Sn5Zn2O7 (C2/m)

This crystal was derived from Mg5Zn2O7 (C2/m; itself made from MgO by substitution) by replacing Mg by Sn.

The geometry is from PBEsol (420 eV cutoff) under symmetry constraints. Single-point runs followed with the hybrid HSEsol. Values from r2SCAN follow a separate relaxation.

Computing times, on virtual CPUs of a shared Intel Xeon (Granite Rapids) server
Method | k-points | One run
PBEsol | 9×9×5 | 2.9 min on 2 CPUs
r2SCAN | 9×9×5 | 2.3 min on 4 CPUs
HSEsol | 5×5×3 | 3.3 min on 6 CPUs
One run is the wall time to compute the 14-atom cell from scratch, at fixed geometry with those k-points, plus any analysis of its bands, orbitals and charges, which differs between methods.

An atom moved by 1.9 Å as the cell relaxed, so its bonds may not be those that it was built with. The cell's proportions changed by 67% as it relaxed. A machine-learned potential finds that this structure, once disturbed, distorts and gains at least 113 meV per atom.

The crystal is monoclinic (C2/m). Its primitive cell in extended XYZ format, in Å:
14
Lattice="-2.3772 7.2155 1.0236 2.3772 7.2155 1.0236 0 -2.5711 -6.9263" pbc="T T T"
O 0 4.308 -4.484
O 0 7.501 -4.505
O 0 -1.286 -3.463
O 0 4.359 -0.374
O 0 7.551 -0.395
O 0 13.196 1.489
O 0 -1.336 -6.368
Sn 0 11.184 -3.197
Sn 0 0.483 -5.208
Sn 0 5.93 -2.44
Sn 0 11.377 0.329
Sn 0 0.676 -1.682
Zn 0 5.962 -5.627
Zn 0 5.898 0.748

Zn has 5 O at 1.90 to 2.40 Å.

Property | PBEsol | HSEsol | r2SCAN
Band gap (eV) | 0.37 | 0.92 | 0.68
Formation energy (eV/atom) | −1.118 | n/a | −1.129
Volume per atom (Å³) | 16.08 | n/a | 16.36
Harmonic-mean electron mass (m_e) | 0.298 | n/a | 0.345
Harmonic-mean hole mass (m_e) | 0.23 | n/a | 0.29

In PBEsol the gap is nearly direct; the valence edge is mainly O p and Sn s; the conduction edge is mainly Sn p. The machine-learned potential SevenNet-l3i5 has no result, as it relaxes the crystal to another structure.